Computed properties of Al3ZnP2 (C2/m)

Al3ZnP2 was derived from Mg2B (P-3m1) by replacing Mg by Al, then replacing B by P, then replacing 25% of the Al by Zn in an ordered pattern.

The DFT code relaxed the cell in PBEsol, with the DFT code's soft PAW datasets, plane waves to 420 eV, Gaussian smearing of 0.1 eV. A copy was also relaxed with the machine-learned potential PET-MAD-S 1.6.

Computing times, on virtual CPUs of a shared AMD EPYC server
Method | k-points | One run
PBEsol | 10×10×10 | 2 min on 1 CPU
PET-MAD-S 1.6 | n/a | under 1 s on 1 CPU
One run is the wall time to compute the 12-atom cell from scratch, at fixed geometry with those k-points, plus any analysis of its bands, orbitals and charges, which differs between methods.

The formation energy's elemental references include orthorhombic P. The density of states is a broadened average over interpolated bands, and can be 20% or more from the value at the Fermi level itself.

{"space_group": "C2/m (No. 12)", "abc_angstrom": [22.419, 3.249, 5.575], "angles": [90, 104.31, 90], "sites": [["P", "4i", 0.7192, 0, 0.0538], ["P", "4i", 0.2168, 0, 0.5491], ["Zn", "4i", 0.1364, 0, 0.1352], ["Al", "4i", 0.3617, 0, 0.3581], ["Al", "4i", 0.0459, 0, 0.7197], ["Al", "4i", 0.5479, 0, 0.2083]]}

Property | PBEsol | PET-MAD-S 1.6
Formation energy (eV/atom) | 0.087 | 0.140
Volume per atom (Å³) | 16.40 | 16.61
Bulk modulus (GPa) | 80 | 79
Density of states within 0.4 eV of E_F (states/eV per atom) | 0.38 | n/a
Shear modulus (GPa) | 20 | 16
Debye temperature from elasticity (K) | 318 | 286

It has no band gap in PBEsol.

At 0 K, PBEsol finds no imaginary vibration at the zone centre, though PET-MAD-S 1.6 finds it unstable, with imaginary vibration at the zone centre (down to 61i cm⁻¹). In PBEsol it is unstable against its elements.